Computed properties of Sc5IrNi4 (P4/mmm)

The starting structure is a calculated one from the Alexandria database (agm003644296).

Structure relaxed by r2SCAN in our DFT code. Also run on that structure: the hybrid HSE06 (our DFT code) and the hybrid HSEsol+SOC (our DFT code). Relaxed separately: PBEsol (our DFT code).

Computing times, on virtual CPUs of a shared AMD EPYC server
Method | k-points | One run
r2SCAN (our DFT code) | 11×11×2 | 75 s on 1 CPU
r2SCAN (VASP) | 11×11×2 | not given
PBEsol (our DFT code) | 11×11×2 | 48 s on 1 CPU
r2SCAN+rVV10 (our DFT code) | 11×11×2 | 43 s on 1 CPU
HSE06 (our DFT code) | 10×10×2 | 2.2 min on 6 CPUs
HSEsol+SOC (our DFT code) | 10×10×2 | 5 min on 16 CPUs
One run is the wall time to compute the 10-atom cell from scratch, at fixed geometry with those k-points, plus any analysis of its bands, orbitals and charges, which differs between methods.

The properties listed below are for a state with no moment on Ni. HSE06 tends to make a metal's bands too wide and its moments too large, so a GGA is often nearer to measurement. HSEsol+SOC tends to make a metal's bands too wide and its moments too large, so a GGA is often nearer to measurement. HSEsol is HSE06's screened hybrid on PBEsol in place of PBE. The density of states is a broadened average over interpolated bands, and can be 20% or more from the value at the Fermi level itself.

The crystal is tetragonal (P4/mmm). Its primitive cell in extended XYZ format, in Å:
10
Lattice="3.157 0 0 0 3.157 0 0 0 15.8531" pbc="T T T"
Sc 0 0 0
Sc 0 0 3.143
Sc 0 0 12.71
Sc 0 0 6.289
Sc 0 0 9.564
Ni 1.578 1.578 1.572
Ni 1.578 1.578 14.281
Ni 1.578 1.578 4.707
Ni 1.578 1.578 11.147
Ir 1.578 1.578 7.927

Property | Method and value
Formation energy (eV/atom) | r2SCAN gives −0.620, PBEsol gives −0.604
Volume per atom (Å³) | r2SCAN gives 15.80, PBEsol gives 15.44
Bulk modulus (GPa) | PBEsol gives 130
Density of states at E_F (states/eV per atom) | r2SCAN gives 0.57, HSE06 gives 0.46, PBEsol gives 0.61, HSEsol+SOC gives 0.46
Shear modulus (GPa) | PBEsol gives 52
Debye temperature from elasticity (K) | PBEsol gives 365
Highest phonon at Γ (cm⁻¹) | PBEsol gives 314

It has no band gap in r2SCAN, and the states at the Fermi level are mainly Sc d and Ni d. It has none in HSE06 or HSEsol+SOC either.

At 0 K, PBEsol finds no imaginary vibration at the zone centre.